Cubic NiCr2S4 from first principles

This crystal was built from NiCo2S4 (Fd-3m) by replacing Co by Cr.

Method
VASP relaxed the cell in PBEsol, with PBE PAW potentials (S, Cr_pv, Ni), a 500 eV cutoff, Gaussian smearing of 0.1 eV. That geometry also served for LDA (GPAW) and all-electron LDA (VWN) (FLEUR). A copy was also relaxed with the machine-learned potential PET-OMat-S.

Computing times, on virtual CPUs of a shared server
Method | k-points | One run
PBEsol (VASP) | 6×6×6 | not given
LDA (GPAW) | 6×6×6 | 3.5 min on 8 CPUs
LDA (VWN) (FLEUR) | 6×6×6 | not given
r2SCAN (VASP) | 6×6×6 | not given
PET-OMat-S | n/a | under 1 s on 1 CPU
One run is the wall time to compute the 14-atom cell from scratch, at fixed geometry with those k-points, plus any analysis of its bands, orbitals and charges, which differs between methods.

The formation energy's elemental references include the S8 molecule. The density of states is a broadened average over interpolated bands, and can be 20% or more from the value at the Fermi level itself. Bulk NiCr2S4 was computed with parallel spins. At its relaxed geometry under PBEsol, one antiparallel start ends about 35 meV per magnetic atom higher, and no other order was tried.

Structure
The crystal is cubic (Fd-3m). Its primitive cell in POSCAR format:
NiCr2S4
1.0
4.7724 3.3746 3.3746
4.7724 3.3746 -3.3746
0 6.7491 0
S Cr Ni
8 4 2
Direct
0.3799 0.8604 0.3799
0.8701 0.8701 0.3896
0.8701 0.8701 0.8701
0.3896 0.8701 0.8701
0.3799 0.3799 0.3799
0.8604 0.3799 0.3799
0.8701 0.3896 0.8701
0.3799 0.3799 0.8604
0.625 0.125 0.625
0.625 0.625 0.125
0.625 0.625 0.625
0.125 0.625 0.625
0.25 0.25 0.25
0 0 0

Properties
Formation energy (eV/atom): PET-OMat-S gives −0.635
Spin moment per atom (μB): LDA gives 0.59, LDA (VWN) gives 0.59
Volume per atom (Å³): PET-OMat-S gives 16.35
Density of states within 0.4 eV of E_F (states/eV per atom): LDA gives 0.58, LDA (VWN) gives 0.58

Stability
At 0 K, PET-OMat-S finds it unstable, with imaginary vibration at the zone centre (down to 80i cm⁻¹).